Relaxed structures: Sr2TiHfO6

Hydrostatic pressure was applied to Sr2TiHfO6. The atoms and the lattice relaxed at each pressure.

Sr2TiHfO6 (P4/mmm), at 1.5 GPa, relaxed in PBE (Quantum ESPRESSO):
{"group": "P4/mmm", "cell": {"a": 4.043, "c": 8.019}, "sites": [["Hf", "1d", 0.5, 0.5, 0.5], ["O", "2e", 0, 0.5, 0.5], ["O", "2f", 0, 0.5, 0], ["O", "2h", 0.5, 0.5, 0.2398], ["Sr", "2g", 0, 0, 0.2376], ["Ti", "1c", 0.5, 0.5, 0]]}

Sr2TiHfO6 (P4/mmm), at 3 GPa, relaxed in PBE (Quantum ESPRESSO):
{"group": "P4/mmm", "cell": {"a": 4.031, "c": 7.996}, "sites": [["Hf", "1d", 0.5, 0.5, 0.5], ["O", "2e", 0, 0.5, 0.5], ["O", "2f", 0, 0.5, 0], ["O", "2h", 0.5, 0.5, 0.2399], ["Sr", "2g", 0, 0, 0.2378], ["Ti", "1c", 0.5, 0.5, 0]]}

Sr2TiHfO6 (P4/mmm), at 4.5 GPa, relaxed in PBE (Quantum ESPRESSO):
{"group": "P4/mmm", "cell": {"a": 4.02, "c": 7.974}, "sites": [["Hf", "1d", 0.5, 0.5, 0.5], ["O", "2e", 0, 0.5, 0.5], ["O", "2f", 0, 0.5, 0], ["O", "2h", 0.5, 0.5, 0.2399], ["Sr", "2g", 0, 0, 0.238], ["Ti", "1c", 0.5, 0.5, 0]]}

Sr2TiHfO6 (P4/mmm), at 6 GPa, relaxed in PBE (Quantum ESPRESSO):
{"group": "P4/mmm", "cell": {"a": 4.009, "c": 7.953}, "sites": [["Hf", "1d", 0.5, 0.5, 0.5], ["O", "2e", 0, 0.5, 0.5], ["O", "2f", 0, 0.5, 0], ["O", "2h", 0.5, 0.5, 0.24], ["Sr", "2g", 0, 0, 0.2381], ["Ti", "1c", 0.5, 0.5, 0]]}
